Relaxed structures: Fe2Rh2Pt5

Films of Fe2Rh2Pt5 were cut with (001) or (010) faces. Each has the bulk's composition, and bare surfaces. Indices refer to the conventional cell of the ordered crystal (Fmmm). On the tetragonal axes of the simpler crystal in which Fe and Rh aren't told apart, (001) is of the type {110} and (010) is of the type {110}. The in-plane lattice was held at the bulk's, and all atoms relaxed.

Fe2Rh2Pt5 (Fmmm), spin-polarized, relaxed in PBEsol (VASP):
{"group": "Fmmm", "cell": {"a": 3.852, "b": 11.376, "c": 11.515}, "sites": [["Fe", "8i", 0, 0, 0.3372], ["Pt", "4a", 0, 0, 0], ["Pt", "16m", 0, 0.1599, 0.168], ["Rh", "8h", 0, 0.166, 0.5]]}

The (001) surface of Fe2Rh2Pt5 (Fmmm), 11.5 Å film, spin-polarized, relaxed in r2SCAN (VASP):
18
Lattice="3.9056 0 0 -1.9528 5.6848 0 0 0 22.6256" pbc="T T F"
Pt 1.953 1.864 6.463
Pt 0 3.821 6.463
Fe 0 0 6.555
Pt 1.953 0 8.373
Rh 0 1.875 8.384
Rh 1.953 3.81 8.384
Fe 0 0 10.246
Pt 1.953 1.804 10.364
Pt 0 3.881 10.364
Pt 0 1.804 12.261
Pt 1.953 3.881 12.261
Fe 1.953 0 12.379
Rh 1.953 1.875 14.242
Rh 0 3.81 14.242
Pt 0 0 14.253
Fe 1.953 0 16.071
Pt 0 1.864 16.163
Pt 1.953 3.821 16.163

The (001) surface of Fe2Rh2Pt5 (Fmmm), 11.5 Å film, spin-polarized, relaxed in PBEsol (VASP):
18
Lattice="3.8522 0 0 -1.9261 5.688 0 0 0 22.6256" pbc="T T F"
Fe 0 0 6.626
Pt 1.926 1.876 6.552
Pt 0 3.812 6.552
Pt 1.926 0 8.42
Rh 0 1.87 8.439
Rh 1.926 3.818 8.439
Fe 0 0 10.311
Pt 1.926 1.818 10.372
Pt 0 3.87 10.372
Fe 1.926 0 12.314
Pt 0 1.818 12.253
Pt 1.926 3.87 12.253
Pt 0 0 14.205
Rh 1.926 1.87 14.187
Rh 0 3.818 14.187
Fe 1.926 0 15.999
Pt 0 1.876 16.074
Pt 1.926 3.812 16.074

The (010) surface of Fe2Rh2Pt5 (Fmmm), 11.4 Å film, spin-polarized, relaxed in r2SCAN (VASP):
18
Lattice="6.1769 0.0073 0 -1.2391 3.7038 0 0 0 22.4662" pbc="T T F"
Rh 0 0 6.56
Pt 3.654 1.223 6.636
Pt 1.284 2.489 6.636
Fe 1.743 0.583 8.368
Pt -0.62 1.852 8.382
Fe 3.194 3.128 8.368
Pt 3.683 1.232 10.2
Pt 1.255 2.479 10.2
Rh 0 0 10.282
Rh -0.62 1.852 12.184
Pt 1.875 0.627 12.266
Pt 3.063 3.084 12.266
Pt 0 0 14.084
Fe 3.814 1.276 14.098
Fe 1.124 2.435 14.098
Pt 1.903 0.637 15.831
Pt 3.035 3.074 15.831
Rh -0.62 1.852 15.906

The (010) surface of Fe2Rh2Pt5 (Fmmm), 11.4 Å film, spin-polarized, relaxed in PBEsol (VASP):
18
Lattice="6.0713 0 0 -1.2221 3.6532 0 0 0 22.4662" pbc="T T F"
Rh 0 0 6.59
Pt 3.606 1.206 6.616
Pt 1.243 2.447 6.616
Fe 1.761 0.589 8.368
Pt -0.611 1.827 8.396
Fe 3.088 3.064 8.368
Pt 3.622 1.212 10.209
Pt 1.227 2.441 10.209
Rh 0 0 10.278
Rh -0.611 1.827 12.188
Pt 1.838 0.615 12.257
Pt 3.011 3.038 12.257
Pt 0 0 14.07
Fe 3.699 1.238 14.098
Fe 1.15 2.416 14.098
Pt 1.854 0.62 15.85
Pt 2.995 3.033 15.85
Rh -0.611 1.827 15.876
